Crystal record: Ta8B3P (P422)

Ta8B3P was derived from Ta2B (I4/mcm) by replacing 25% of the B by P in an ordered pattern.

Structure relaxed by r2SCAN in the program VASP. Relaxed separately: the machine-learned potential PET-MAD-S 1.6.

Computing times, on virtual CPUs of a shared Intel Xeon server
Method | k-points | One run
r2SCAN (VASP) | 7×6×6 | not given
r2SCAN (GPAW) | 7×6×6 | 3.6 min on 8 CPUs
SCAN+rVV10 (VASP) | 7×6×6 | not given
PET-MAD-S 1.6 | n/a | under 1 s on 1 CPU
One run is the wall time to compute the 12-atom cell from scratch, at fixed geometry with those k-points, plus any analysis of its bands, orbitals and charges, which differs between methods.

The formation energy's elemental references include orthorhombic P. The density of states is a broadened average over interpolated bands, and can be 20% or more from the value at the Fermi level itself.

The crystal is tetragonal (P422). Its primitive cell in JSON:
{"lattice_angstrom": [[0.0, 0.0, -4.9219], [0.0, 5.8588, 0.0], [5.8588, 0.0, 0.0]], "species": ["P", "B", "B", "B", "Ta", "Ta", "Ta", "Ta", "Ta", "Ta", "Ta", "Ta"], "fractional": [[0.75, 0.0, 0.0], [0.25, 0.5, 0.5], [0.25, 0.0, 0.0], [0.75, 0.5, 0.5], [0.004, 0.6586, 0.1749], [0.496, 0.1749, 0.6586], [0.496, 0.8251, 0.3414], [0.004, 0.3414, 0.8251], [0.004, 0.1749, 0.3414], [0.496, 0.6586, 0.8251], [0.496, 0.3414, 0.1749], [0.004, 0.8251, 0.6586]]}

Property | r2SCAN | PET-MAD-S 1.6
Formation energy (eV/atom) | −0.628 | −0.649
Volume per atom (Å³) | 14.08 | 14.01
Bulk modulus (GPa) | n/a | 215
Density of states within 0.4 eV of E_F (states/eV per atom) | 0.39 | n/a

It has no band gap in r2SCAN, and the states at the Fermi level are mainly Ta d.

At 0 K, PET-MAD-S 1.6 finds it unstable, with imaginary vibration at the zone centre (down to 103i cm⁻¹). Its r2SCAN energy of mixing from Ta2B and Ta2P in the I4/mcm structure is −39 meV/atom.